Mg4Cd2Y3Ag3 (Imm2)

This crystal was derived from Mg2YAg (F-43m) by replacing 33.3% of the Mg by Cd in an ordered pattern.

r2SCAN: meta-GGA DFT, gave the structure
HSE06: hybrid DFT, relaxed for itself
PBEsol: plane-wave DFT, relaxed for itself

Computing times, on virtual CPUs of a shared AMD EPYC server
Method | k-points | One run
r2SCAN | 7×7×7 | 2.3 min on 2 CPUs
PBEsol | 7×7×7 | 2.4 min on 1 CPU
HSE06 | 7×7×7 | 95 s on 16 CPUs
One run is the wall time to compute the 12-atom cell from scratch, at fixed geometry with those k-points, plus any analysis of its bands, orbitals and charges, which differs between methods.

HSE06 tends to make a metal's bands too wide and its moments too large, so a GGA is often nearer to measurement. The density of states is a broadened average over interpolated bands, and can be 20% or more from the value at the Fermi level itself.

The crystal is orthorhombic (Imm2). Its primitive cell in extended XYZ format, in Å:
12
Lattice="-3.5113 0 -3.5113 0 -7.0327 0 -3.5149 3.5163 7.0263" pbc="T T T"
Cd -7.025 0.003 3.513
Cd -3.515 -3.514 3.515
Mg -3.513 -0.002 0.001
Mg -5.245 1.74 5.245
Mg -5.295 -1.777 1.784
Mg -1.757 -5.244 1.757
Y -0.005 -0.016 0.005
Y -3.509 -0.016 3.509
Y -3.513 -3.487 0.001
Ag -1.787 -5.295 -1.724
Ag -5.238 1.737 1.727
Ag -1.757 -1.712 1.757

Formation energy (eV/atom): r2SCAN gives −0.222, HSE06 gives −0.236, PBEsol gives −0.237
Volume per atom (Å³): r2SCAN gives 21.69, HSE06 gives 22.00, PBEsol gives 21.01
Bulk modulus (GPa): r2SCAN gives 60, PBEsol gives 63
Density of states within 0.4 eV of E_F (states/eV per atom): r2SCAN gives 0.44, HSE06 gives 0.39, PBEsol gives 0.48
Shear modulus (GPa): r2SCAN gives 28, PBEsol gives 28
Debye temperature from elasticity (K): r2SCAN gives 260, PBEsol gives 260

It has no band gap in r2SCAN. It has none in HSE06 either.

At 0 K, PBEsol finds no imaginary vibration at the zone centre, though the machine-learned potential SevenNet-0 finds a vibration that is very soft or unstable. Its r2SCAN energy of mixing from Mg2YAg and Cd2YAg in the F-43m structure is +14 meV/atom.